Relaxed structures: CsKS

In CsKS, every S atom was replaced by Se or Te. Each began in the structure of CsKS, and the atoms and the lattice relaxed within its symmetry.

CsKS (F-43m), relaxed in HSE06 (VASP):
{"group": "F-43m", "cell": {"a": 7.85}, "sites": [["Cs", "4a", 0, 0, 0], ["K", "4b", 0, 0, 0.5], ["S", "4c", 0.25, 0.25, 0.25]]}

CsKS (F-43m), relaxed in r2SCAN (VASP):
{"group": "F-43m", "cell": {"a": 7.851}, "sites": [["Cs", "4a", 0, 0, 0], ["K", "4b", 0, 0, 0.5], ["S", "4c", 0.25, 0.25, 0.25]]}

CsKS (F-43m), relaxed in LDA (Quantum ESPRESSO):
{"group": "F-43m", "cell": {"a": 7.584}, "sites": [["Cs", "4a", 0, 0, 0], ["K", "4b", 0, 0, 0.5], ["S", "4c", 0.25, 0.25, 0.25]]}

CsKS (F-43m), relaxed in MS2 (GPAW):
{"group": "F-43m", "cell": {"a": 7.825}, "sites": [["Cs", "4a", 0, 0, 0], ["K", "4b", 0, 0, 0.5], ["S", "4c", 0.25, 0.25, 0.25]]}

CsKS (F-43m), relaxed in mBEEF (VASP):
{"group": "F-43m", "cell": {"a": 7.89}, "sites": [["Cs", "4a", 0, 0, 0], ["K", "4b", 0, 0, 0.5], ["S", "4c", 0.25, 0.25, 0.25]]}

CsKSe (F-43m), relaxed in HSE06 (VASP):
{"group": "F-43m", "cell": {"a": 8.134}, "sites": [["Cs", "4a", 0, 0, 0], ["K", "4b", 0, 0, 0.5], ["Se", "4c", 0.25, 0.25, 0.25]]}

CsKSe (F-43m), relaxed in r2SCAN (VASP):
{"group": "F-43m", "cell": {"a": 8.132}, "sites": [["Cs", "4a", 0, 0, 0], ["K", "4b", 0, 0, 0.5], ["Se", "4c", 0.25, 0.25, 0.25]]}

CsKSe (F-43m), relaxed in LDA (Quantum ESPRESSO):
{"group": "F-43m", "cell": {"a": 7.852}, "sites": [["Cs", "4a", 0, 0, 0], ["K", "4b", 0, 0, 0.5], ["Se", "4c", 0.25, 0.25, 0.25]]}

CsKSe (F-43m), relaxed in MS2 (GPAW):
{"group": "F-43m", "cell": {"a": 8.106}, "sites": [["Cs", "4a", 0, 0, 0], ["K", "4b", 0, 0, 0.5], ["Se", "4c", 0.25, 0.25, 0.25]]}

CsKSe (F-43m), relaxed in mBEEF (VASP):
{"group": "F-43m", "cell": {"a": 8.165}, "sites": [["Cs", "4a", 0, 0, 0], ["K", "4b", 0, 0, 0.5], ["Se", "4c", 0.25, 0.25, 0.25]]}

CsKTe (F-43m), relaxed in HSE06 (VASP):
{"group": "F-43m", "cell": {"a": 8.631}, "sites": [["Cs", "4a", 0, 0, 0], ["K", "4b", 0, 0, 0.5], ["Te", "4c", 0.25, 0.25, 0.25]]}

CsKTe (F-43m), relaxed in LDA (Quantum ESPRESSO):
{"group": "F-43m", "cell": {"a": 8.328}, "sites": [["Cs", "4a", 0, 0, 0], ["K", "4b", 0, 0, 0.5], ["Te", "4c", 0.25, 0.25, 0.25]]}

CsKTe (F-43m), relaxed in MS2 (GPAW):
{"group": "F-43m", "cell": {"a": 8.606}, "sites": [["Cs", "4a", 0, 0, 0], ["K", "4b", 0, 0, 0.5], ["Te", "4c", 0.25, 0.25, 0.25]]}

CsKTe (F-43m), relaxed in mBEEF (VASP):
{"group": "F-43m", "cell": {"a": 8.662}, "sites": [["Cs", "4a", 0, 0, 0], ["K", "4b", 0, 0, 0.5], ["Te", "4c", 0.25, 0.25, 0.25]]}

CsKSe (F-43m), held on the lattice of CsKS, relaxed in HSE06 (VASP):
{"group": "F-43m", "cell": {"a": 7.85}, "sites": [["Cs", "4a", 0, 0, 0], ["K", "4b", 0, 0, 0.5], ["Se", "4c", 0.25, 0.25, 0.25]]}

CsKSe (F-43m), held on the lattice of CsKS, relaxed in PBEsol (GPAW):
{"group": "F-43m", "cell": {"a": 7.73}, "sites": [["Cs", "4a", 0, 0, 0], ["K", "4b", 0, 0, 0.5], ["Se", "4c", 0.25, 0.25, 0.25]]}

CsKSe (F-43m), held on the lattice of CsKS, relaxed in r2SCAN (VASP):
{"group": "F-43m", "cell": {"a": 7.851}, "sites": [["Cs", "4a", 0, 0, 0], ["K", "4b", 0, 0, 0.5], ["Se", "4c", 0.25, 0.25, 0.25]]}

CsKSe (F-43m), held on the lattice of CsKS, relaxed in LDA (Quantum ESPRESSO):
{"group": "F-43m", "cell": {"a": 7.584}, "sites": [["Cs", "4a", 0, 0, 0], ["K", "4b", 0, 0, 0.5], ["Se", "4c", 0.25, 0.25, 0.25]]}

CsKSe (F-43m), held on the lattice of CsKS, relaxed in MS2 (GPAW):
{"group": "F-43m", "cell": {"a": 7.825}, "sites": [["Cs", "4a", 0, 0, 0], ["K", "4b", 0, 0, 0.5], ["Se", "4c", 0.25, 0.25, 0.25]]}

CsKSe (F-43m), held on the lattice of CsKS, relaxed in mBEEF (VASP):
{"group": "F-43m", "cell": {"a": 7.89}, "sites": [["Cs", "4a", 0, 0, 0], ["K", "4b", 0, 0, 0.5], ["Se", "4c", 0.25, 0.25, 0.25]]}
